Crystal record: LaSc3O6 (R-3)

This crystal was modelled from YSc3O6 (R-3; itself made from Sc2O3 by substitution) by replacing Y by La.

r2SCAN: meta-GGA DFT (our DFT code), gave the structure
HSE06: hybrid DFT (our DFT code), at the r2SCAN geometry

Computing times, on virtual CPUs of a shared AMD EPYC server
Method | k-points | One run
r2SCAN (our DFT code) | 6×6×6 | 34 s on 1 CPU
mBJ (VASP) | 6×6×6 | not given
HLE17 (VASP) | 6×6×6 | not given
HSE06 (our DFT code) | 3×3×3 | 29 s on 1 CPU
PBEsol0+SOC (our DFT code) | 3×3×3 | 1.7 min on 2 CPUs
HSE06+BSE (VASP) | 5×5×5 | not given
One run is the wall time to compute the 10-atom cell from scratch, at fixed geometry with those k-points, plus any analysis of its bands, orbitals and charges, which differs between methods. The time of a method with +BSE in its name includes its semilocal bands and screening, but not the run whose gap it borrows.

For the thermal conductivity, force constants were fitted to randomly displaced supercells, with k-meshes of their own, for the phonons' Boltzmann equation with three-phonon, four-phonon and isotope scattering. The crystal is perfect, ordered and at its 0 K volume, and conduction and scattering by electrons are left out. With r2SCAN or PBEsol, half of about 90 measured crystals came within a fifth and nine in ten within a factor of 2, not counting the softest and most anharmonic, for which no value is given. Heat that tunnels between modes is added, by Wigner's formula. A random alloy can conduct several times less than an ordered one, and tens of times less if its masses differ widely. A learned potential lacks long-range dipole forces, and is typically 10 to 25% from DFT.

The crystal is trigonal (R-3). Its primitive cell in extended XYZ format, in Å:
10
Lattice="2.8457 1.643 4.979 -2.8457 1.643 4.979 0 -3.286 4.979" pbc="T T T"
O 0.919 -1.347 6.091
O 1.626 0.123 8.846
O -0.707 -1.47 8.846
O 0.707 1.47 6.091
O -1.626 -0.123 6.091
O -0.919 1.347 8.846
Sc 0 0 10.414
Sc 0 0 7.468
Sc 0 0 4.523
La 0 0 0

At 0 K, r2SCAN finds no imaginary vibration at the zone centre.

Property | r2SCAN | HSE06
Band gap (eV) | 4.43 | 5.60
Formation energy (eV/atom) | −3.666 | n/a
Volume per atom (Å³) | 13.97 | n/a
Mean lattice thermal conductivity at 300 K (W/(m K)) | 4.48 | n/a

In r2SCAN the gap is indirect; the valence edge is mainly O p; the conduction edge is mainly Sc d.